Relaxed structures: LaYBr3Cl3

Biaxial strain was applied to LaYBr3Cl3 in the (0001) plane. Positive strain is tensile. The atoms and the rest of the lattice relaxed, so that the only stress is the imposed one.

LaYBr3Cl3 (P-6), relaxed in PBE (VASP):
{"group": "P-6", "cell": {"a": 7.856, "c": 4.205}, "sites": [["Br", "3k", 0.0813, 0.3636, 0.5], ["Cl", "3j", 0.4192, 0.3207, 0], ["La", "1c", "1/3", "2/3", 0], ["Y", "1f", "2/3", "1/3", 0.5]]}

LaYBr3Cl3 (P-6), +0.75% biaxial strain in the (0001) plane, relaxed in PBE (VASP):
{"group": "P-6", "cell": {"a": 7.915, "c": 4.175}, "sites": [["Br", "3k", 0.0829, 0.3651, 0.5], ["Cl", "3j", 0.4204, 0.3204, 0], ["La", "1c", "1/3", "2/3", 0], ["Y", "1f", "2/3", "1/3", 0.5]]}

LaYBr3Cl3 (P-6), +1.5% biaxial strain in the (0001) plane, relaxed in PBE (VASP):
{"group": "P-6", "cell": {"a": 7.974, "c": 4.146}, "sites": [["Br", "3k", 0.0847, 0.3666, 0.5], ["Cl", "3j", 0.4216, 0.3199, 0], ["La", "1c", "1/3", "2/3", 0], ["Y", "1f", "2/3", "1/3", 0.5]]}

LaYBr3Cl3 (P-6), +2.25% biaxial strain in the (0001) plane, relaxed in PBE (VASP):
{"group": "P-6", "cell": {"a": 8.032, "c": 4.119}, "sites": [["Br", "3k", 0.0865, 0.3681, 0.5], ["Cl", "3j", 0.4227, 0.3194, 0], ["La", "1c", "1/3", "2/3", 0], ["Y", "1f", "2/3", "1/3", 0.5]]}

LaYBr3Cl3 (P-6), +2.25% biaxial strain in the (0001) plane, other dimensions held, relaxed in PBE (VASP):
{"group": "P-6", "cell": {"a": 8.032, "c": 4.205}, "sites": [["Br", "3k", 0.0857, 0.3712, 0.5], ["Cl", "3j", 0.4238, 0.3207, 0], ["La", "1c", "1/3", "2/3", 0], ["Y", "1f", "2/3", "1/3", 0.5]]}
